Crystal record: Zr12In2BiPb (Fm-3)

This crystal was derived from Ti6InBi (Pm-3) by replacing Ti by Zr, then replacing 50% of the Bi by Sb in an ordered pattern, then replacing Sb by Pb.

Method
VASP relaxed the cell in r2SCAN, with PBE PAW potentials (Zr_sv, In_d, Pb_d, Bi_d), a 450 eV cutoff, Gaussian smearing of 0.1 eV. A copy was also relaxed with PBEsol (VASP) and the machine-learned potential PET-MAD-S 1.6.

Computing times, on virtual CPUs of a shared AMD EPYC server
Method | k-points | One run
r2SCAN (VASP) | 6×6×6 | 3.5 min on 16 CPUs
PBEsol (VASP) | 6×6×6 | 2.3 min on 8 CPUs
MVS (VASP) | 6×6×6 | 4.3 min on 8 CPUs
PET-MAD-S 1.6 | n/a | 1 s on 1 CPU
One run is the wall time to compute the 16-atom cell from scratch, at fixed geometry with those k-points, plus any analysis of its bands, orbitals and charges, which differs between methods.

The density of states is a broadened average over interpolated bands, and can be 20% or more from the value at the Fermi level itself. A review of the runs doubts the density of states, as the average over energy may be far from the value at the Fermi level itself, and can even change the other way.

Properties
Method | Formation energy (eV/atom) | Volume per atom (Å³) | Bulk modulus (GPa) | Density of states within 0.4 eV of E_F (states/eV per atom)
r2SCAN | −0.272 | 22.77 | n/a | 1.15
PBEsol | −0.264 | 21.97 | n/a | 1.20
PET-MAD-S 1.6 | −0.304 | 22.87 | 92 | n/a

It has no band gap in r2SCAN, and the states at the Fermi level are mainly Zr d.

Stability
At 0 K, PET-MAD-S 1.6 finds no imaginary vibration at the zone centre.

Structure
data_Zr12In2BiPb
_symmetry_space_group_name_H-M 'Fm-3'
_symmetry_Int_Tables_number 202
_cell_length_a 11.338
_cell_length_b 11.338
_cell_length_c 11.338
_cell_angle_alpha 90
_cell_angle_beta 90
_cell_angle_gamma 90
loop_
_atom_site_label
_atom_site_fract_x
_atom_site_fract_y
_atom_site_fract_z
Zr1 0 0.1265 0.2514
In1 0.25 0.25 0.25
Pb1 0 0 0
Bi1 0 0 0.5